Relaxed structures: NaLiSb2Se4

In NaLiSb2Se4, one Li atom in 4 was replaced by Cd or Pb. All runs used one cell of 32 atoms, in which the atoms and the lattice relaxed.

Cd substituting for Li in NaLiSb2Se4 (Cm), 1 in 4, relaxed in PBEsol (VASP):
32
Lattice="5.7593 0.2195 -5.7625 -5.7593 0.2195 -5.7625 0 11.4494 6.0697" pbc="T T T"
Na 1.441 0.336 -8.715
Na 4.319 0.337 -5.828
Sb 1.436 3.431 -5.792
Se -1.44 3.191 -5.726
Cd -1.44 6.17 -5.653
Se 1.39 5.989 -5.619
Na 1.439 0.117 -2.953
Sb -1.44 3.314 -2.913
Sb 4.319 3.324 -2.905
Se -4.32 3.116 -2.823
Se 1.44 3.116 -2.823
Se -1.44 5.876 -2.808
Li -4.316 5.976 -2.771
Li 1.436 5.976 -2.771
Sb -1.44 9.129 -2.765
Se 4.319 5.879 -2.705
Se -4.318 8.718 -2.685
Se 1.438 8.718 -2.685
Se -1.44 11.667 -2.643
Se -1.44 3.129 0.042
Sb 1.444 3.211 -0.029
Se 1.49 5.77 0.144
Li -1.44 5.901 0.067
Sb -4.303 9.016 0.087
Sb 1.424 9.016 0.087
Se -1.44 8.595 0.177
Se 4.319 8.712 0.185
Se -4.318 11.554 0.233
Se 1.438 11.554 0.233
Na -1.44 11.653 0.239
Sb -1.44 8.896 2.968
Se -1.44 11.435 3.116

Pb substituting for Li in NaLiSb2Se4 (Cm), 1 in 4, relaxed in PBEsol (VASP):
32
Lattice="5.7857 0.2336 -5.7907 -5.7857 0.2336 -5.7907 0 11.5603 6.0767" pbc="T T T"
Na 1.448 0.376 -8.756
Sb 1.467 3.484 -5.857
Na 4.339 0.336 -5.845
Se -1.446 3.183 -5.76
Se 1.562 6.04 -5.659
Pb -1.446 6.221 -5.682
Na 1.445 0.142 -2.965
Sb 4.339 3.365 -2.958
Sb -1.446 3.365 -2.916
Se 4.339 5.929 -2.887
Se -4.339 3.164 -2.843
Se 1.446 3.164 -2.843
Li -4.331 6.043 -2.798
Li 1.438 6.043 -2.798
Sb -1.446 9.272 -2.793
Se -1.446 5.916 -2.662
Se -4.337 8.831 -2.711
Se 1.444 8.831 -2.711
Se -1.446 11.803 -2.654
Sb 1.426 3.251 -0.066
Se -1.446 3.032 0.026
Se 1.331 5.806 0.132
Li -1.446 5.926 0.098
Sb -4.314 9.148 0.055
Sb 1.421 9.148 0.055
Se -1.446 8.704 0.161
Se 4.339 8.925 0.17
Se -4.326 11.68 0.213
Se 1.433 11.68 0.213
Na -1.446 11.761 0.231
Sb -1.446 9.02 2.952
Se -1.446 11.551 3.111
